Lu2CoNi3 (R-3m)

This crystal was modelled from Sc2IrNi3 (R-3m) by replacing Sc by Lu, then replacing Ir by Co.

Method
We optimised the atoms and lattice with plane-wave r2SCAN in our DFT code, keeping the symmetry. We then ran PBEsol+SOC (VASP) on the result. For comparison we relaxed it with the hybrid HSE06 (our DFT code) and PBEsol (our DFT code).

Computing times, on virtual CPUs of a shared AMD EPYC server
Method | k-points | One run
r2SCAN (our DFT code) | 9×9×9 | 2.3 min on 1 CPU
PBEsol (our DFT code) | 9×9×9 | 93 s on 1 CPU
PBEsol+SOC (VASP) | 9×9×9 | not given
r2SCAN+rVV10 (our DFT code) | 9×9×9 | 81 s on 1 CPU
HSE06 (our DFT code) | 7×7×7 | 54 s on 8 CPUs
PBEsol+DMFT (w2dynamics) | 10×10×10 | not given
One run is the wall time to compute the 6-atom cell from scratch, at fixed geometry with those k-points, plus any analysis of its bands, orbitals and charges, which differs between methods. DMFT's k-points and times are for primitive cells, which can have fewer atoms, and one run covers its bands and all the iterations of its loop.

r2SCAN tends to overstate a metal's moments. HSE06 tends to make a metal's bands too wide and its moments too large, so a GGA is often nearer to measurement. The density of states is a broadened average over interpolated bands, and can be 20% or more from the value at the Fermi level itself. The spins were started parallel, and another order may lie lower.

Properties
Property | r2SCAN | HSE06 | PBEsol | PBEsol+SOC
Formation energy (eV/atom) | −0.377 | −0.353 | −0.432 | n/a
Spin moment per atom (μB) | 0.32 | 0.29 | 0.08 | 0.12
Volume per atom (Å³) | 14.61 | 15.14 | 13.99 | n/a
Bulk modulus (GPa) | n/a | 94 | 149 | n/a
Density of states at E_F (states/eV per atom) | 0.68 | 0.35 | 1.00 | 1.04
Shear modulus (GPa) | n/a | 24 | 61 | n/a
Debye temperature from elasticity (K) | n/a | 204 | 317 | n/a
Highest phonon at Γ (cm⁻¹) | 283 | 272 | 296 | n/a

It has no band gap in r2SCAN, and the states at the Fermi level are mainly Ni d, Lu d and Co d. It has none in HSE06 either. r2SCAN-L in the program VASP has no result, as it failed a test of convergence. Dynamical mean-field theory (PBEsol+DMFT in w2dynamics; U = 7.3 eV and J = 0.88 eV on Co d; U = 8.5 eV and J = 0.93 eV on Ni d; no 4f states) describes the paramagnet at 600 K. Such results depend on U and J. The paramagnet is a Fermi liquid. It has a mass enhancement of 1.6 and no large unscreened d moment.

Stability
At 0 K, r2SCAN finds no imaginary vibration at the zone centre.

Structure
The crystal is trigonal (R-3m). Its primitive cell in fractional coordinates:
a, b, c = 4.942, 4.942, 4.942 Å; α, β, γ = 61.2°, 61.2°, 61.2°
Lu 0.3737 0.3737 0.3737
Lu 0.6263 0.6263 0.6263
Ni 0 0 0.5
Ni 0.5 0 0
Ni 0 0.5 0
Co 0 0 0